Relaxed structures: ScHf3Al12

One point defect at a time was put into ScHf3Al12: Al vacancy (site 1 of 8); Hf vacancy (site 2 of 3); Sc-on-Hf antisite (site 2 of 3). The perfect cell has 32 atoms. Its lattice was held, and the atoms relaxed.

A neutral Al vacancy (site 1 of 8) in ScHf3Al12 (P4mm), 32-atom cell, relaxed in PBE:
31
Lattice="0 -4.0103 4.0103 0 -4.0103 -4.0103 17.183 0 -4.0103" pbc="T T T"
Al 12.914 -4.01 -6.016
Al 17.18 -4.01 -6.016
Al 8.595 -6.016 -4.01
Al 12.911 -6.016 -4.01
Hf 15.154 -4.052 -4.01
Hf 2.015 -3.977 -4.01
Al 6.438 -4.005 -4.01
Al 10.742 -4.017 -4.01
Al 8.59 -2.005 -4.01
Al 12.918 -2.005 -4.01
Al 15.117 -2.005 -2.054
Al 2.106 -6.016 -2.044
Sc 6.534 -6.016 -2.014
Hf 10.653 -6.016 -1.998
Al 15.117 -6.016 -1.956
Al 4.26 -4.01 -2.005
Al 8.591 -4.01 -2.005
Al 12.914 -4.01 -2.005
Al 17.18 -4.01 -2.005
Al 2.106 -2.005 -1.966
Sc 6.534 -2.005 -1.997
Hf 10.653 -2.005 -2.013
Al 8.591 0 -2.005
Al 0 -6.016 0
Al 4.256 -6.016 0
Hf 2.015 -4.043 0
Al 6.438 -4.015 0
Al 10.742 -4.004 0
Hf 15.154 -3.969 0
Al 4.253 -2.005 0
Al 4.26 -4.01 2.005

A neutral Hf vacancy (site 2 of 3) in ScHf3Al12 (P4mm), 32-atom cell, relaxed in PBE:
{"group": "I4mm", "cell": {"a": 5.671, "c": 34.366}, "sites": [["Al", "2a", 0, 0, 0.1874], ["Al", "2a", 0, 0, 0.3112], ["Al", "2a", 0, 0, 0.6838], ["Al", "2a", 0, 0, 0.8122], ["Al", "4b", 0, 0.5, 0.0634], ["Al", "4b", 0, 0.5, 0.4399], ["Al", "8c", 0.2471, 0.2471, 0.0018], ["Al", "8c", 0.249, 0.249, 0.3755], ["Al", "8c", 0.2493, 0.2493, 0.7493], ["Al", "8c", 0.2496, 0.2496, 0.6237], ["Hf", "2a", 0, 0, 0.44], ["Hf", "2a", 0, 0, 0.5586], ["Hf", "2a", 0, 0, 0.9419], ["Hf", "4b", 0, 0.5, 0.3095], ["Sc", "4b", 0, 0.5, 0.1896]]}

A neutral Sc-on-Hf antisite (site 2 of 3) in ScHf3Al12 (P4mm), 32-atom cell, relaxed in PBE:
{"group": "I4mm", "cell": {"a": 5.671, "c": 34.366}, "sites": [["Al", "2a", 0, 0, 0.1881], ["Al", "2a", 0, 0, 0.3122], ["Al", "2a", 0, 0, 0.6871], ["Al", "2a", 0, 0, 0.8123], ["Al", "4b", 0, 0.5, 0.0631], ["Al", "4b", 0, 0.5, 0.4375], ["Al", "8c", 0.2493, 0.2493, 0.6249], ["Al", "8c", 0.2498, 0.2498, 0.375], ["Al", "8c", 0.2498, 0.2498, 0.7501], ["Al", "8c", 0.25, 0.25, 0.9999], ["Hf", "2a", 0, 0, 0.4404], ["Hf", "2a", 0, 0, 0.5588], ["Hf", "2a", 0, 0, 0.9408], ["Hf", "4b", 0, 0.5, 0.3098], ["Sc", "2a", 0, 0, 0.059], ["Sc", "4b", 0, 0.5, 0.1906]]}
